Relaxed structures: Y3IrAg2

In Y3IrAg2, every Ir atom was replaced by Pd or Au. Each began in the structure of Y3IrAg2, and the atoms and the lattice relaxed within its symmetry.

Y3IrAg2 (P-3m1), relaxed in BEEF-vdW (VASP):
{"group": "P-3m1", "cell": {"a": 5.04, "c": 6.218}, "sites": [["Ag", "2d", "1/3", "2/3", 0.8522], ["Ir", "1b", 0, 0, 0.5], ["Y", "1a", 0, 0, 0], ["Y", "2d", "1/3", "2/3", 0.3546]]}

Y3IrAg2 (P-3m1), relaxed in LDA (VASP):
{"group": "P-3m1", "cell": {"a": 4.899, "c": 6.029}, "sites": [["Ag", "2d", "1/3", "2/3", 0.8544], ["Ir", "1b", 0, 0, 0.5], ["Y", "1a", 0, 0, 0], ["Y", "2d", "1/3", "2/3", 0.3537]]}

Y3IrAg2 (P-3m1), relaxed in LAK (VASP):
{"group": "P-3m1", "cell": {"a": 5.079, "c": 6.298}, "sites": [["Ag", "2d", "1/3", "2/3", 0.8521], ["Ir", "1b", 0, 0, 0.5], ["Y", "1a", 0, 0, 0], ["Y", "2d", "1/3", "2/3", 0.3553]]}

Y3IrAg2 (P-3m1), relaxed in HSE06 (our DFT code):
{"group": "P-3m1", "cell": {"a": 5.004, "c": 6.196}, "sites": [["Ag", "2d", "1/3", "2/3", 0.8492], ["Ir", "1b", 0, 0, 0.5], ["Y", "1a", 0, 0, 0], ["Y", "2d", "1/3", "2/3", 0.3544]]}

Y3PdAg2 (P-3m1), relaxed in LAK (VASP):
{"group": "P-3m1", "cell": {"a": 5.164, "c": 6.348}, "sites": [["Ag", "2d", "1/3", "2/3", 0.843], ["Pd", "1b", 0, 0, 0.5], ["Y", "1a", 0, 0, 0], ["Y", "2d", "1/3", "2/3", 0.3443]]}

Y3AuAg2 (P-3m1), relaxed in PBEsol (our DFT code):
{"group": "P-3m1", "cell": {"a": 5.044, "c": 6.193}, "sites": [["Ag", "2d", "1/3", "2/3", 0.8492], ["Au", "1b", 0, 0, 0.5], ["Y", "1a", 0, 0, 0], ["Y", "2d", "1/3", "2/3", 0.3419]]}

Y3AuAg2 (P-3m1), relaxed in BEEF-vdW (VASP):
{"group": "P-3m1", "cell": {"a": 5.152, "c": 6.322}, "sites": [["Ag", "2d", "1/3", "2/3", 0.8471], ["Au", "1b", 0, 0, 0.5], ["Y", "1a", 0, 0, 0], ["Y", "2d", "1/3", "2/3", 0.3414]]}

Y3AuAg2 (P-3m1), relaxed in LDA (VASP):
{"group": "P-3m1", "cell": {"a": 4.989, "c": 6.126}, "sites": [["Ag", "2d", "1/3", "2/3", 0.85], ["Au", "1b", 0, 0, 0.5], ["Y", "1a", 0, 0, 0], ["Y", "2d", "1/3", "2/3", 0.3419]]}

Y3AuAg2 (P-3m1), relaxed in LAK (VASP):
{"group": "P-3m1", "cell": {"a": 5.193, "c": 6.385}, "sites": [["Ag", "2d", "1/3", "2/3", 0.852], ["Au", "1b", 0, 0, 0.5], ["Y", "1a", 0, 0, 0], ["Y", "2d", "1/3", "2/3", 0.3444]]}

Y3AuAg2 (P-3m1), relaxed in HSE06 (our DFT code):
{"group": "P-3m1", "cell": {"a": 5.122, "c": 6.286}, "sites": [["Ag", "2d", "1/3", "2/3", 0.8467], ["Au", "1b", 0, 0, 0.5], ["Y", "1a", 0, 0, 0], ["Y", "2d", "1/3", "2/3", 0.3419]]}
